Relaxed structures: YTaO4

One point defect at a time was put into YTaO4: Y vacancy; H interstitial. The perfect cell has 24 atoms. Its lattice was held, and the atoms relaxed.

A neutral H interstitial in YTaO4 (P21), 24-atom cell, spin-polarized, relaxed in PBE (VASP):
25
Lattice="4.3803 0 5.4393 -5.1978 5.2226 -0.075 -5.1978 -5.2226 -0.075" pbc="T T T"
Ta -6.734 -2.38 0.01
Ta -6.687 2.891 0.068
O -5.05 -3.523 0.209
O -5.021 1.698 0.221
O -8.198 -1.166 0.946
O -3.082 -1.133 1.003
O -7.842 1.312 1.018
O -2.619 1.364 1.146
O -1.048 -2.067 2.103
O -6.186 -2.071 2.16
Y -4.057 -2.723 2.325
Y -4.189 2.552 2.353
Y -7.068 -0.011 2.715
Y -1.897 -0.121 2.776
H -1.471 2.516 2.808
O -5.014 0.598 3.101
O 0.112 0.629 3.192
O -3.389 -1.285 3.988
O -2.934 -3.735 4.095
O 1.83 -1.226 4.057
O -2.847 1.538 4.065
Ta -4.571 0.257 4.996
O -0.987 4.306 5.026
O -1.036 -0.927 5.078
Ta 0.601 0.264 5.088
